Computed properties of Cs2GeBr6 (Fm-3m)

The starting structure is a calculated one from the Alexandria database (agm002152432).

HSE06: hybrid DFT (our DFT code), gave the structure
G0W0@r2SCAN: many-body GW (VASP), at the HSE06 geometry
r2SCAN: meta-GGA DFT (our DFT code), relaxed for itself
r2SCAN+SOC: meta-GGA DFT (our DFT code), at the HSE06 geometry

Computing times, on virtual CPUs of a shared Intel Xeon server
Method | k-points | One run
HSE06 (our DFT code) | 4×4×4 | 2.3 min on 2 CPUs
HSE06 (VASP) | 2×2×2 | not given
r2SCAN (our DFT code) | 4×4×4 | 57 s on 1 CPU
OFR2 (VASP) | 4×4×4 | not given
r2SCAN+SOC (our DFT code) | 4×4×4 | 62 s on 2 CPUs
HISS+SOC (our DFT code) | 2×2×2 | 3.3 min on 2 CPUs
G0W0@r2SCAN (VASP) | 3×3×3 | not given
One run is the wall time to compute the 9-atom cell from scratch, at fixed geometry with those k-points, plus any analysis of its bands, orbitals and charges, which differs between methods. Semilocal runs correct the energies, forces and stresses of HSE06 (VASP) and HISS+SOC (our DFT code) for a coarse k-mesh, and a single run's time leaves them out.

The G0W0@r2SCAN gap is rough, as its basis and k-mesh aren't fully converged. The formation energy's elemental references include the Br2 molecule.

data_Cs2GeBr6
_symmetry_space_group_name_H-M 'Fm-3m'
_symmetry_Int_Tables_number 225
_cell_length_a 10.993
_cell_length_b 10.993
_cell_length_c 10.993
_cell_angle_alpha 90
_cell_angle_beta 90
_cell_angle_gamma 90
loop_
_atom_site_label
_atom_site_fract_x
_atom_site_fract_y
_atom_site_fract_z
Ge1 0 0 0
Br1 0 0 0.2265
Cs1 0.25 0.25 0.25

Ge has 6 Br at 2.49 Å.

At 0 K, PBEsol in our DFT code finds no imaginary vibration at the zone centre.

Property | Method and value
Band gap (eV) | HSE06 gives 2.17, G0W0@r2SCAN gives 3.44, r2SCAN gives 1.23, r2SCAN+SOC gives 1.35
Formation energy (eV/atom) | HSE06 gives −1.283, r2SCAN gives −1.420
Volume per atom (Å³) | HSE06 gives 36.90, r2SCAN gives 35.30
Harmonic-mean electron mass (m_e) | r2SCAN gives 0.445, r2SCAN+SOC gives 0.520
Harmonic-mean hole mass (m_e) | r2SCAN+SOC gives 1.54

In HSE06 the gap is direct; the valence edge is mainly Br p; the conduction edge is mainly Br p and Ge s. The machine-learned potential PET-OMAD-S+D3(BJ) disagrees on the volume per atom, giving 30.51 Å³.